Relaxed structures: GaN

In GaN, one Ga atom in 16 was replaced by V, Ru or Ag. All runs used one cell of 32 atoms, in which the atoms and the lattice relaxed.

GaN (F-43m), relaxed in r2SCAN+D3(BJ):
{"group": "F-43m", "cell": {"a": 4.485}, "sites": [["Ga", "4a", 0, 0, 0], ["N", "4d", 0.25, 0.25, 0.75]]}

V substituting for Ga in GaN (F-43m), 1 in 16, spin-polarized, relaxed in r2SCAN:
{"group": "I-43m", "cell": {"a": 9.011}, "sites": [["Ga", "6b", 0, 0, 0.5], ["Ga", "24g", 0.0001, 0.2506, 0.2506], ["N", "8c", 0.1265, 0.1265, 0.1265], ["N", "24g", 0.1247, 0.1247, 0.625], ["V", "2a", 0, 0, 0]]}

V substituting for Ga in GaN (F-43m), 1 in 16, spin-polarized, relaxed in PBEsol:
{"group": "I-43m", "cell": {"a": 9.009}, "sites": [["Ga", "6b", 0, 0, 0.5], ["Ga", "24g", 0.0002, 0.2504, 0.7496], ["N", "8c", 0.125, 0.125, 0.125], ["N", "24g", 0.1249, 0.1249, 0.625], ["V", "2a", 0, 0, 0]]}

V substituting for Ga in GaN (F-43m), 1 in 16, spin-polarized, relaxed in r2SCAN+D3(BJ):
{"group": "I-43m", "cell": {"a": 8.984}, "sites": [["Ga", "6b", 0, 0, 0.5], ["Ga", "24g", 0.0001, 0.2506, 0.2506], ["N", "8c", 0.1265, 0.1265, 0.1265], ["N", "24g", 0.1247, 0.1247, 0.625], ["V", "2a", 0, 0, 0]]}

Ru substituting for Ga in GaN (F-43m), 1 in 16, spin-polarized, relaxed in r2SCAN:
{"group": "I-43m", "cell": {"a": 9.029}, "sites": [["Ga", "6b", 0, 0, 0.5], ["Ga", "24g", 0.0008, 0.2512, 0.7488], ["N", "8c", 0.1289, 0.1289, 0.1289], ["N", "24g", 0.1245, 0.1245, 0.625], ["Ru", "2a", 0, 0, 0]]}

Ru substituting for Ga in GaN (F-43m), 1 in 16, spin-polarized, relaxed in PBEsol:
{"group": "I-43m", "cell": {"a": 9.025}, "sites": [["Ga", "6b", 0, 0, 0.5], ["Ga", "24g", 0.0009, 0.251, 0.749], ["N", "8c", 0.1275, 0.1275, 0.1275], ["N", "24g", 0.1247, 0.1247, 0.625], ["Ru", "2a", 0, 0, 0]]}

Ru substituting for Ga in GaN (F-43m), 1 in 16, spin-polarized, relaxed in r2SCAN+D3(BJ):
{"group": "I-43m", "cell": {"a": 9.002}, "sites": [["Ga", "6b", 0, 0, 0.5], ["Ga", "24g", 0.0008, 0.2512, 0.7488], ["N", "8c", 0.129, 0.129, 0.129], ["N", "24g", 0.1245, 0.1245, 0.625], ["Ru", "2a", 0, 0, 0]]}

Ag substituting for Ga in GaN (F-43m), 1 in 16, spin-polarized, relaxed in r2SCAN:
{"group": "I-43m", "cell": {"a": 9.055}, "sites": [["Ag", "2a", 0, 0, 0], ["Ga", "6b", 0, 0, 0.5], ["Ga", "24g", 0.0008, 0.2518, 0.7482], ["N", "8c", 0.1389, 0.1389, 0.1389], ["N", "24g", 0.1236, 0.1236, 0.6251]]}

Ag substituting for Ga in GaN (F-43m), 1 in 16, spin-polarized, relaxed in PBEsol:
{"group": "I-43m", "cell": {"a": 9.049}, "sites": [["Ag", "2a", 0, 0, 0], ["Ga", "6b", 0, 0, 0.5], ["Ga", "24g", 0.0009, 0.2515, 0.7485], ["N", "8c", 0.1377, 0.1377, 0.1377], ["N", "24g", 0.1238, 0.1238, 0.6251]]}

Ag substituting for Ga in GaN (F-43m), 1 in 16, spin-polarized, relaxed in r2SCAN+D3(BJ):
{"group": "I-43m", "cell": {"a": 9.027}, "sites": [["Ag", "2a", 0, 0, 0], ["Ga", "6b", 0, 0, 0.5], ["Ga", "24g", 0.0009, 0.2518, 0.7482], ["N", "8c", 0.1388, 0.1388, 0.1388], ["N", "24g", 0.1237, 0.1237, 0.6251]]}
